Relaxed structures: CsScS2

Hydrostatic pressure was applied to CsScS2. The atoms and the lattice relaxed at each pressure.

CsScS2 (P63/mmc), relaxed in HSE06 (our DFT code):
{"group": "P6_3/mmc", "cell": {"a": 3.878, "c": 15.838}, "sites": [["Cs", "2c", "1/3", "2/3", 0.25], ["S", "4f", "1/3", "2/3", 0.5868], ["Sc", "2a", 0, 0, 0]]}

CsScS2 (P63/mmc), relaxed in vdW-DF3-opt2 (Quantum ESPRESSO):
{"group": "P6_3/mmc", "cell": {"a": 3.843, "c": 15.74}, "sites": [["Cs", "2c", "1/3", "2/3", 0.25], ["S", "4f", "1/3", "2/3", 0.5879], ["Sc", "2a", 0, 0, 0]]}

CsScS2 (P63/mmc), relaxed in LDA (GPAW):
{"group": "P6_3/mmc", "cell": {"a": 3.78, "c": 15.495}, "sites": [["Cs", "2c", "1/3", "2/3", 0.25], ["S", "4f", "1/3", "2/3", 0.5882], ["Sc", "2a", 0, 0, 0]]}

CsScS2 (P63/mmc), relaxed in r2SCAN+SOC (our DFT code):
{"group": "P6_3/mmc", "cell": {"a": 3.878, "c": 15.899}, "sites": [["Cs", "2c", "1/3", "2/3", 0.25], ["S", "4f", "1/3", "2/3", 0.5868], ["Sc", "2a", 0, 0, 0]]}

CsScS2 (P63/mmc), at 0.5 GPa, relaxed in HSE06 (our DFT code):
{"group": "P6_3/mmc", "cell": {"a": 3.865, "c": 15.791}, "sites": [["Cs", "2c", "1/3", "2/3", 0.25], ["S", "4f", "1/3", "2/3", 0.5871], ["Sc", "2a", 0, 0, 0]]}

CsScS2 (P63/mmc), at 0.5 GPa, relaxed in PBEsol (our DFT code):
{"group": "P6_3/mmc", "cell": {"a": 3.814, "c": 15.592}, "sites": [["Cs", "2c", "1/3", "2/3", 0.25], ["S", "4f", "1/3", "2/3", 0.5882], ["Sc", "2a", 0, 0, 0]]}

CsScS2 (P63/mmc), at 0.5 GPa, relaxed in r2SCAN (our DFT code):
{"group": "P6_3/mmc", "cell": {"a": 3.865, "c": 15.855}, "sites": [["Cs", "2c", "1/3", "2/3", 0.25], ["S", "4f", "1/3", "2/3", 0.5871], ["Sc", "2a", 0, 0, 0]]}

CsScS2 (P63/mmc), at 0.5 GPa, relaxed in vdW-DF3-opt2 (Quantum ESPRESSO):
{"group": "P6_3/mmc", "cell": {"a": 3.83, "c": 15.699}, "sites": [["Cs", "2c", "1/3", "2/3", 0.25], ["S", "4f", "1/3", "2/3", 0.5882], ["Sc", "2a", 0, 0, 0]]}

CsScS2 (P63/mmc), at 0.5 GPa, relaxed in r2SCAN+SOC (our DFT code):
{"group": "P6_3/mmc", "cell": {"a": 3.865, "c": 15.854}, "sites": [["Cs", "2c", "1/3", "2/3", 0.25], ["S", "4f", "1/3", "2/3", 0.5871], ["Sc", "2a", 0, 0, 0]]}

CsScS2 (P63/mmc), at 1 GPa, relaxed in HSE06 (our DFT code):
{"group": "P6_3/mmc", "cell": {"a": 3.852, "c": 15.746}, "sites": [["Cs", "2c", "1/3", "2/3", 0.25], ["S", "4f", "1/3", "2/3", 0.5874], ["Sc", "2a", 0, 0, 0]]}

CsScS2 (P63/mmc), at 1 GPa, relaxed in PBEsol (our DFT code):
{"group": "P6_3/mmc", "cell": {"a": 3.801, "c": 15.554}, "sites": [["Cs", "2c", "1/3", "2/3", 0.25], ["S", "4f", "1/3", "2/3", 0.5885], ["Sc", "2a", 0, 0, 0]]}

CsScS2 (P63/mmc), at 1 GPa, relaxed in r2SCAN (our DFT code):
{"group": "P6_3/mmc", "cell": {"a": 3.852, "c": 15.812}, "sites": [["Cs", "2c", "1/3", "2/3", 0.25], ["S", "4f", "1/3", "2/3", 0.5874], ["Sc", "2a", 0, 0, 0]]}

CsScS2 (P63/mmc), at 1 GPa, relaxed in vdW-DF3-opt2 (Quantum ESPRESSO):
{"group": "P6_3/mmc", "cell": {"a": 3.817, "c": 15.66}, "sites": [["Cs", "2c", "1/3", "2/3", 0.25], ["S", "4f", "1/3", "2/3", 0.5885], ["Sc", "2a", 0, 0, 0]]}

CsScS2 (P63/mmc), at 1 GPa, relaxed in r2SCAN+SOC (our DFT code):
{"group": "P6_3/mmc", "cell": {"a": 3.852, "c": 15.812}, "sites": [["Cs", "2c", "1/3", "2/3", 0.25], ["S", "4f", "1/3", "2/3", 0.5874], ["Sc", "2a", 0, 0, 0]]}

CsScS2 (P63/mmc), at 1.5 GPa, relaxed in HSE06 (our DFT code):
{"group": "P6_3/mmc", "cell": {"a": 3.839, "c": 15.705}, "sites": [["Cs", "2c", "1/3", "2/3", 0.25], ["S", "4f", "1/3", "2/3", 0.5877], ["Sc", "2a", 0, 0, 0]]}

CsScS2 (P63/mmc), at 1.5 GPa, relaxed in PBEsol (our DFT code):
{"group": "P6_3/mmc", "cell": {"a": 3.789, "c": 15.518}, "sites": [["Cs", "2c", "1/3", "2/3", 0.25], ["S", "4f", "1/3", "2/3", 0.5888], ["Sc", "2a", 0, 0, 0]]}

CsScS2 (P63/mmc), at 1.5 GPa, relaxed in vdW-DF3-opt2 (Quantum ESPRESSO):
{"group": "P6_3/mmc", "cell": {"a": 3.804, "c": 15.623}, "sites": [["Cs", "2c", "1/3", "2/3", 0.25], ["S", "4f", "1/3", "2/3", 0.5888], ["Sc", "2a", 0, 0, 0]]}

CsScS2 (P63/mmc), at 1.5 GPa, relaxed in r2SCAN+SOC (our DFT code):
{"group": "P6_3/mmc", "cell": {"a": 3.84, "c": 15.771}, "sites": [["Cs", "2c", "1/3", "2/3", 0.25], ["S", "4f", "1/3", "2/3", 0.5877], ["Sc", "2a", 0, 0, 0]]}

CsScS2 (P63/mmc), at 2 GPa, relaxed in HSE06 (our DFT code):
{"group": "P6_3/mmc", "cell": {"a": 3.827, "c": 15.665}, "sites": [["Cs", "2c", "1/3", "2/3", 0.25], ["S", "4f", "1/3", "2/3", 0.5879], ["Sc", "2a", 0, 0, 0]]}

CsScS2 (P63/mmc), at 2 GPa, relaxed in PBEsol (our DFT code):
{"group": "P6_3/mmc", "cell": {"a": 3.777, "c": 15.484}, "sites": [["Cs", "2c", "1/3", "2/3", 0.25], ["S", "4f", "1/3", "2/3", 0.5891], ["Sc", "2a", 0, 0, 0]]}

CsScS2 (P63/mmc), at 2 GPa, relaxed in r2SCAN (our DFT code):
{"group": "P6_3/mmc", "cell": {"a": 3.828, "c": 15.734}, "sites": [["Cs", "2c", "1/3", "2/3", 0.25], ["S", "4f", "1/3", "2/3", 0.5879], ["Sc", "2a", 0, 0, 0]]}

CsScS2 (P63/mmc), at 2 GPa, relaxed in vdW-DF3-opt2 (Quantum ESPRESSO):
{"group": "P6_3/mmc", "cell": {"a": 3.792, "c": 15.588}, "sites": [["Cs", "2c", "1/3", "2/3", 0.25], ["S", "4f", "1/3", "2/3", 0.589], ["Sc", "2a", 0, 0, 0]]}

CsScS2 (P63/mmc), at 2 GPa, relaxed in LDA (GPAW):
{"group": "P6_3/mmc", "cell": {"a": 3.734, "c": 15.366}, "sites": [["Cs", "2c", "1/3", "2/3", 0.25], ["S", "4f", "1/3", "2/3", 0.5892], ["Sc", "2a", 0, 0, 0]]}

CsScS2 (P63/mmc), at 2 GPa, relaxed in r2SCAN+SOC (our DFT code):
{"group": "P6_3/mmc", "cell": {"a": 3.828, "c": 15.733}, "sites": [["Cs", "2c", "1/3", "2/3", 0.25], ["S", "4f", "1/3", "2/3", 0.5879], ["Sc", "2a", 0, 0, 0]]}
